Tetragonal Cr2TeO6 from first principles

The starting structure is Materials Project mp-21355.

VASP relaxed the atoms and the lattice in PBE+U, with PBE PAW potentials (O, Cr_pv, Te), a 520 eV cutoff, Gaussian smearing of 0.05 eV, U = 3.7 eV on Cr d and 5×5×3 k-points along the computed cell's own vectors. r2SCAN was run once at that geometry, with no U, from the same starting spins. Its potential for Cr has the 3p shell in the core. The spins are collinear and spin–orbit coupling is left out, so no moment has an orbital part. An atom's moment is the part within a sphere round it, so the atoms' moments needn't add up to the cell's. In a test, such moments on V to Ni lay typically 0.2 to 0.4 μB from measured ordered moments. In a test, a search of spin orders like the one below ended with antiparallel spins for three in four known antiferromagnets, and with parallel ones for seven in eight ferromagnets.

Computing times, on virtual CPUs of a shared Intel Xeon server
Method | k-points | Work | Runs | Total CPU time
PBE+U (VASP) | 5×5×3 | 1 cell of 18 atoms, relaxed | 6 | 23 min
r2SCAN (VASP) | 5×5×3 | 1 cell of 18 atoms, fixed geometry | 1 | 8.3 min
A total includes any relaxation, mostly from another method's geometry, and further runs for band edges, spin states, other properties or references, whose cells and meshes can differ.

The PBE+U formation energy is against the pure elements, each relaxed by the same method but with no U on Cr. It includes the fitted corrections of Wang et al. (2021) that the Materials Project uses: −0.687 eV for each O and −1.999 eV for each Cr. In a test on known compounds, such values lay typically 0.05 eV per atom from measured enthalpies, and over 0.18 in one case of ten. It doesn't show whether the crystal is stable against other compounds.

The crystal is tetragonal (P42/mnm). Its 18-atom cell in POSCAR format:
Cr2TeO6
1.0
4.6303 0 0
0 4.6303 0
0 0 9.1849
O Cr Te
12 4 2
Direct
0.6998 0.3002 0
0.1998 0.1998 0.5
0.8002 0.8002 0.5
0.3002 0.6998 0
0.3083 0.6917 0.663
0.6917 0.3083 0.663
0.3083 0.6917 0.337
0.1917 0.1917 0.163
0.8083 0.8083 0.163
0.8083 0.8083 0.837
0.6917 0.3083 0.337
0.1917 0.1917 0.837
0 0 0.3348
0.5 0.5 0.1652
0.5 0.5 0.8348
0 0 0.6652
0 0 0
0.5 0.5 0.5

Spin moments in μB, in the same order of atoms:
PBE+U: 0.00 0.00 0.00 0.00 0.00 0.00 0.00 0.00 0.00 0.00 0.00 0.00 2.90 −2.90 2.90 −2.90 0.00 0.00
r2SCAN: 0.00 0.00 0.00 0.00 0.00 0.00 0.00 0.00 0.00 0.00 0.00 0.00 2.82 −2.82 2.82 −2.82 0.00 0.00

Property | Method and value
Net spin moment of the 18-atom cell | PBE+U gives 0.00 μB, r2SCAN gives 0.00 μB
Formation energy | PBE+U gives −2.019 eV/atom
Volume | PBE+U gives 10.94 Å³ per atom

In PBE+U the state given has antiparallel spins that cancel, and a gap at the computed k-points. Its spins started with sizes of 4 μB on Cr. The crystal was first relaxed from a start with parallel spins, and two other patterns of signs were then tried at that geometry. The lower lay 16 meV per atom of Cr below the first state, so it was relaxed in its turn and is the one given. The first had parallel spins, with a net moment of 12.00 μB for this cell. An order that wasn't tried may lie lower. The relaxation kept the symmetry of the atoms and their starting spins. Any distortions of under 0.02 Å were then averaged out.

The measured lattice constant a is 4.545 Å at 4 K (Zhu et al., 2014; one of 2 reports), while PBE+U gives 4.630 Å. The measured lattice constant c is 9.014 Å (quoted by Christy et al., 2016; the middle of 3 reports), while PBE+U gives 9.185 Å. The measured ordered moment of Cr is 2.45 μB at 4 K (quoted by Singh Mudher et al., 2004; it includes the orbital moment), while PBE+U gives 2.90 μB.